Cu2FeTiSe4 (I-42m)

This crystal was built from Cu2FeSnSe4 (I-42m) by replacing Sn by Ti.

How was it computed?
The geometry is from r2SCAN (our DFT code, 500 eV cutoff) under symmetry constraints. Single-point runs followed with the hybrid HSE06 (VASP). Values from PBEsol (our DFT code) follow a separate relaxation.

Computing times, on virtual CPUs of a shared Intel Xeon (Granite Rapids) server
Method | k-points | One run
r2SCAN (our DFT code) | 6×6×3 | 1.7 min on 16 CPUs
r2SCAN (VASP) | 6×6×3 | not given
PBEsol (our DFT code) | 6×6×3 | 4 min on 12 CPUs
r2SCAN+rVV10 (our DFT code) | 6×6×3 | 5.8 min on 4 CPUs
HSE06 (VASP) | 3×3×2 | not given
One run is the wall time to compute the 16-atom cell from scratch, at fixed geometry with those k-points, plus any analysis of its bands, orbitals and charges, which differs between methods.

The density of states is a broadened average over interpolated bands, and can be 20% or more from the value at the Fermi level itself. Bulk Cu2FeTiSe4 was computed with one antiparallel order, which can lower its symmetry. At its relaxed geometry under PBEsol, the parallel order ends within 15 meV per magnetic atom, so the true order is left open.

Where are the atoms?
data_Cu2FeTiSe4
_symmetry_space_group_name_H-M 'I-42m'
_symmetry_Int_Tables_number 121
_cell_length_a 5.645
_cell_length_b 5.645
_cell_length_c 11.013
_cell_angle_alpha 90
_cell_angle_beta 90
_cell_angle_gamma 90
loop_
_atom_site_label
_atom_site_fract_x
_atom_site_fract_y
_atom_site_fract_z
Fe1 0 0 0
Cu1 0 0.5 0.25
Se1 0.2523 0.2523 0.1271
Ti1 0 0 0.5

What does the calculation predict?
Property | r2SCAN | HSE06 | PBEsol
Band gap (eV) | 0.55 | 1.57 | 0.00
Formation energy (eV/atom) | −0.584 | n/a | −0.372
Volume per atom (Å³) | 21.94 | n/a | 21.01
Density of states within 0.4 eV of E_F (states/eV per atom) | n/a | n/a | 0.56

In r2SCAN the valence edge is mainly Fe d; the conduction edge is mainly Ti d and Fe d. In VASP, r2SCAN gives a band gap of 0.00 eV.

What is known of its stability?
At 0 K, the machine-learned potential SevenNet-l3i5 finds a vibration that is very soft or unstable.